Relaxed structures: CdTe

Shear strain was applied to CdTe between [001] and [110]. The strain is the decrease of the right angle between them, in hundredths of a radian. Only the atoms relaxed in the strained cells.

CdTe (F-43m), +1.12% shear strain between [001] and [110], relaxed in r2SCAN (our DFT code):
{"group": "Cm", "cell": {"a": 7.99, "b": 4.637, "c": 4.637, "beta": 124.84}, "sites": [["Cd", "2a", 0, 0, 0.9984], ["Te", "2a", 0.25, 0.5, 0.2516]]}

CdTe (F-43m), +1.12% shear strain between [001] and [110], relaxed in PBEsol (our DFT code):
{"group": "Cm", "cell": {"a": 7.906, "b": 4.589, "c": 4.589, "beta": 124.84}, "sites": [["Cd", "2a", 0, 0, 0.9984], ["Te", "2a", 0.25, 0.5, 0.2516]]}

CdTe (F-43m), +1.12% shear strain between [001] and [110], relaxed in PBEsol+D3(BJ) (GPAW):
{"group": "Cm", "cell": {"a": 7.785, "b": 4.519, "c": 4.519, "beta": 124.84}, "sites": [["Cd", "2a", 0.5, 0.5, 0.0018], ["Te", "2a", 0.25, 0, 0.7482]]}

CdTe (F-43m), +1.12% shear strain between [001] and [110], relaxed in SCAN (VASP):
{"group": "Cm", "cell": {"a": 7.959, "b": 4.619, "c": 4.619, "beta": 124.84}, "sites": [["Cd", "2a", 0.0001, 0, 0.0017], ["Te", "2a", 0.2499, 0, 0.7483]]}

CdTe (F-43m), +2.25% shear strain between [001] and [110], relaxed in r2SCAN (our DFT code):
{"group": "Cm", "cell": {"a": 7.947, "b": 4.637, "c": 4.638, "beta": 124.4}, "sites": [["Cd", "2a", 0, 0, 0.9969], ["Te", "2a", 0.25, 0.5, 0.2531]]}

CdTe (F-43m), +2.25% shear strain between [001] and [110], relaxed in PBEsol (our DFT code):
{"group": "Cm", "cell": {"a": 7.863, "b": 4.589, "c": 4.589, "beta": 124.4}, "sites": [["Cd", "2a", 0, 0, 0.9968], ["Te", "2a", 0.25, 0.5, 0.2532]]}

CdTe (F-43m), +2.25% shear strain between [001] and [110], relaxed in PBEsol+D3(BJ) (GPAW):
{"group": "Cm", "cell": {"a": 7.744, "b": 4.519, "c": 4.519, "beta": 124.4}, "sites": [["Cd", "2a", 0.5, 0.5, 0.0035], ["Te", "2a", 0.25, 0, 0.7465]]}

CdTe (F-43m), +2.25% shear strain between [001] and [110], relaxed in SCAN (VASP):
{"group": "Cm", "cell": {"a": 7.916, "b": 4.619, "c": 4.62, "beta": 124.4}, "sites": [["Cd", "2a", 0.4999, 0.5, 0.0029], ["Te", "2a", 0.2501, 0, 0.7471]]}

CdTe (F-43m), +3.38% shear strain between [001] and [110], relaxed in r2SCAN (our DFT code):
{"group": "Cm", "cell": {"a": 7.904, "b": 4.637, "c": 4.638, "beta": 123.97}, "sites": [["Cd", "2a", 0.0001, 0, 0.9954], ["Te", "2a", 0.2499, 0.5, 0.2546]]}

CdTe (F-43m), +3.38% shear strain between [001] and [110], relaxed in PBEsol (our DFT code):
{"group": "Cm", "cell": {"a": 7.821, "b": 4.589, "c": 4.589, "beta": 123.97}, "sites": [["Cd", "2a", 0.0001, 0, 0.9953], ["Te", "2a", 0.2499, 0.5, 0.2547]]}

CdTe (F-43m), +3.38% shear strain between [001] and [110], relaxed in PBEsol+D3(BJ) (GPAW):
{"group": "Cm", "cell": {"a": 7.702, "b": 4.519, "c": 4.519, "beta": 123.97}, "sites": [["Cd", "2a", 0.4999, 0.5, 0.0052], ["Te", "2a", 0.2501, 0, 0.7448]]}

CdTe (F-43m), +3.38% shear strain between [001] and [110], relaxed in SCAN (VASP):
{"group": "Cm", "cell": {"a": 7.873, "b": 4.619, "c": 4.62, "beta": 123.97}, "sites": [["Cd", "2a", 0.4997, 0.5, 0.0044], ["Te", "2a", 0.2503, 0, 0.7456]]}
